Orthorhombic Cu3Mo13 from first principles

Cu3Mo13 was derived from Ti3Mo13 (Amm2) by replacing Ti by Cu.

Method
Our DFT code relaxed the cell in r2SCAN, with our DFT code's soft PAW datasets, plane waves to 500 eV, Gaussian smearing of 0.1 eV. A copy was also relaxed with the hybrid HSE06 (our DFT code) and the machine-learned potential MACE-MPA-0.

Computing times, on virtual CPUs of a shared AMD EPYC server
Method | k-points | One run
r2SCAN (our DFT code) | 5×5×5 | 2.2 min on 1 CPU
r2SCAN (VASP) | 5×5×5 | not given
r2SCAN (our DFT code, second run) | 5×5×5 | 85 s on 1 CPU
HSE06 (our DFT code) | 5×5×5 | 91 s on 8 CPUs
MACE-MPA-0 | n/a | under 1 s on 1 CPU
One run is the wall time to compute the 16-atom cell from scratch, at fixed geometry with those k-points, plus any analysis of its bands, orbitals and charges, which differs between methods.

HSE06 tends to make a metal's bands too wide and its moments too large, so a GGA is often nearer to measurement. The density of states is a broadened average over interpolated bands, and can be 20% or more from the value at the Fermi level itself.

Structure
The crystal is orthorhombic (Amm2). Its primitive cell in POSCAR format:
Cu3Mo13
1.0
6.3086 0 0
0 4.3878 4.3439
0 -4.3878 4.3439
Cu Mo
3 13
Direct
0 0.982 0.982
0.2457 0.7504 0.7504
0.7543 0.7504 0.7504
0 0.4959 0.4959
0.5 0.9983 0.9983
0.5 0.4961 0.4961
0.2482 0.2465 0.2465
0.7518 0.2465 0.2465
0 0.0002 0.4935
0 0.4935 0.0002
0.5 0.9938 0.4986
0.5 0.4986 0.9938
0.2513 0.2484 0.7464
0.7487 0.7464 0.2484
0.7487 0.2484 0.7464
0.2513 0.7464 0.2484

Stability
At 0 K, MACE-MPA-0 finds no imaginary vibration at the zone centre. In r2SCAN it is unstable against its elements.

Properties
Property | Method and value
Formation energy (eV/atom) | r2SCAN gives 0.205, HSE06 gives 0.252, MACE-MPA-0 gives 0.173
Volume per atom (Å³) | r2SCAN gives 15.03, HSE06 gives 14.89, MACE-MPA-0 gives 15.18
Bulk modulus (GPa) | MACE-MPA-0 gives 226
Density of states within 0.4 eV of E_F (states/eV per atom) | r2SCAN gives 0.77, HSE06 gives 0.58

It has no band gap in r2SCAN, and the states at the Fermi level are mainly Mo d. It has none in HSE06 either.